Relaxed structures: Si2Ge3C

Biaxial strain was applied to Si2Ge3C in the (001) plane. Positive strain is tensile. Indices refer to the conventional cell of the ordered crystal (Imm2). The atoms and the rest of the lattice relaxed, so that the only stress is the imposed one.

Si2Ge3C (Imm2), relaxed in MS-B86bl (VASP):
{"group": "Imm2", "cell": {"a": 3.687, "b": 11.162, "c": 5.244}, "sites": [["C", "2b", 0, 0.5, 0.2539], ["Ge", "2a", 0, 0, 0.5464], ["Ge", "4d", 0, 0.3537, 0.4732], ["Si", "4d", 0, 0.1648, 0.2516]]}

Si2Ge3C (Imm2), -0.5% biaxial strain in the (001) plane, relaxed in r2SCAN (our DFT code):
{"group": "Imm2", "cell": {"a": 3.663, "b": 11.063, "c": 5.259}, "sites": [["C", "2b", 0, 0.5, 0.7464], ["Ge", "2a", 0, 0, 0.4523], ["Ge", "4d", 0, 0.3527, 0.5269], ["Si", "4d", 0, 0.1641, 0.7487]]}

Si2Ge3C (Imm2), -0.5% biaxial strain in the (001) plane, relaxed in PBEsol (our DFT code):
{"group": "Imm2", "cell": {"a": 3.649, "b": 11.051, "c": 5.255}, "sites": [["C", "2b", 0, 0.5, 0.7476], ["Ge", "2a", 0, 0, 0.4505], ["Ge", "4d", 0, 0.3532, 0.5281], ["Si", "4d", 0, 0.164, 0.7478]]}

Si2Ge3C (Imm2), -0.5% biaxial strain in the (001) plane, relaxed in MS-B86bl (VASP):
{"group": "Imm2", "cell": {"a": 3.668, "b": 11.105, "c": 5.263}, "sites": [["C", "2b", 0, 0.5, 0.745], ["Ge", "2a", 0, 0, 0.4516], ["Ge", "4d", 0, 0.3524, 0.5279], ["Si", "4d", 0, 0.1639, 0.7488]]}

Si2Ge3C (Imm2), -0.5% biaxial strain in the (001) plane, relaxed in HSE06 (our DFT code):
{"group": "Imm2", "cell": {"a": 3.655, "b": 11.059, "c": 5.258}, "sites": [["C", "2b", 0, 0.5, 0.7471], ["Ge", "2a", 0, 0, 0.4512], ["Ge", "4d", 0, 0.3532, 0.5274], ["Si", "4d", 0, 0.1641, 0.7485]]}

Si2Ge3C (Imm2), +0.5% biaxial strain in the (001) plane, relaxed in r2SCAN (our DFT code):
{"group": "Imm2", "cell": {"a": 3.699, "b": 11.174, "c": 5.222}, "sites": [["C", "2b", 0, 0.5, 0.7461], ["Ge", "2a", 0, 0, 0.453], ["Ge", "4d", 0, 0.353, 0.5266], ["Si", "4d", 0, 0.1645, 0.7488]]}

Si2Ge3C (Imm2), +0.5% biaxial strain in the (001) plane, relaxed in PBEsol (our DFT code):
{"group": "Imm2", "cell": {"a": 3.686, "b": 11.162, "c": 5.214}, "sites": [["C", "2b", 0, 0.5, 0.2526], ["Ge", "2a", 0, 0, 0.5488], ["Ge", "4d", 0, 0.3535, 0.4722], ["Si", "4d", 0, 0.1645, 0.2521]]}

Si2Ge3C (Imm2), +0.5% biaxial strain in the (001) plane, relaxed in MS-B86bl (VASP):
{"group": "Imm2", "cell": {"a": 3.705, "b": 11.217, "c": 5.227}, "sites": [["C", "2b", 0, 0.5, 0.2541], ["Ge", "2a", 0, 0, 0.5462], ["Ge", "4d", 0, 0.3538, 0.4733], ["Si", "4d", 0, 0.1649, 0.2515]]}

Si2Ge3C (Imm2), +0.5% biaxial strain in the (001) plane, relaxed in HSE06 (our DFT code):
{"group": "Imm2", "cell": {"a": 3.692, "b": 11.17, "c": 5.221}, "sites": [["C", "2b", 0, 0.5, 0.7468], ["Ge", "2a", 0, 0, 0.4519], ["Ge", "4d", 0, 0.3535, 0.5271], ["Si", "4d", 0, 0.1646, 0.7486]]}

Si2Ge3C (Imm2), +1% biaxial strain in the (001) plane, relaxed in r2SCAN (our DFT code):
{"group": "Imm2", "cell": {"a": 3.718, "b": 11.23, "c": 5.203}, "sites": [["C", "2b", 0, 0.5, 0.7459], ["Ge", "2a", 0, 0, 0.4533], ["Ge", "4d", 0, 0.3531, 0.5265], ["Si", "4d", 0, 0.1647, 0.7489]]}

Si2Ge3C (Imm2), +1% biaxial strain in the (001) plane, relaxed in PBEsol (our DFT code):
{"group": "Imm2", "cell": {"a": 3.704, "b": 11.217, "c": 5.193}, "sites": [["C", "2b", 0, 0.5, 0.7472], ["Ge", "2a", 0, 0, 0.4516], ["Ge", "4d", 0, 0.3537, 0.5276], ["Si", "4d", 0, 0.1647, 0.7479]]}

Si2Ge3C (Imm2), +1% biaxial strain in the (001) plane, relaxed in MS-B86bl (VASP):
{"group": "Imm2", "cell": {"a": 3.724, "b": 11.273, "c": 5.21}, "sites": [["C", "2b", 0, 0.5, 0.7458], ["Ge", "2a", 0, 0, 0.454], ["Ge", "4d", 0, 0.354, 0.5266], ["Si", "4d", 0, 0.1651, 0.7486]]}

Si2Ge3C (Imm2), +1% biaxial strain in the (001) plane, relaxed in HSE06 (our DFT code):
{"group": "Imm2", "cell": {"a": 3.71, "b": 11.225, "c": 5.202}, "sites": [["C", "2b", 0, 0.5, 0.7466], ["Ge", "2a", 0, 0, 0.4522], ["Ge", "4d", 0, 0.3536, 0.527], ["Si", "4d", 0, 0.1648, 0.7486]]}

Si2Ge3C (Imm2), +1% biaxial strain in the (001) plane, other dimensions held, relaxed in r2SCAN (our DFT code):
{"group": "Imm2", "cell": {"a": 3.718, "b": 11.23, "c": 5.24}, "sites": [["C", "2b", 0, 0.5, 0.7455], ["Ge", "2a", 0, 0, 0.4532], ["Ge", "4d", 0, 0.353, 0.5265], ["Si", "4d", 0, 0.1646, 0.7491]]}

Si2Ge3C (Imm2), +1% biaxial strain in the (001) plane, other dimensions held, relaxed in PBEsol (our DFT code):
{"group": "Imm2", "cell": {"a": 3.704, "b": 11.217, "c": 5.235}, "sites": [["C", "2b", 0, 0.5, 0.7467], ["Ge", "2a", 0, 0, 0.4514], ["Ge", "4d", 0, 0.3535, 0.5277], ["Si", "4d", 0, 0.1645, 0.7482]]}

Si2Ge3C (Imm2), +1% biaxial strain in the (001) plane, other dimensions held, relaxed in MS-B86bl (VASP):
{"group": "Imm2", "cell": {"a": 3.724, "b": 11.273, "c": 5.244}, "sites": [["C", "2b", 0, 0.5, 0.7455], ["Ge", "2a", 0, 0, 0.454], ["Ge", "4d", 0, 0.354, 0.5265], ["Si", "4d", 0, 0.165, 0.7488]]}

Si2Ge3C (Imm2), +1% biaxial strain in the (001) plane, other dimensions held, relaxed in HSE06 (our DFT code):
{"group": "Imm2", "cell": {"a": 3.71, "b": 11.225, "c": 5.239}, "sites": [["C", "2b", 0, 0.5, 0.7462], ["Ge", "2a", 0, 0, 0.4521], ["Ge", "4d", 0, 0.3535, 0.527], ["Si", "4d", 0, 0.1646, 0.7488]]}
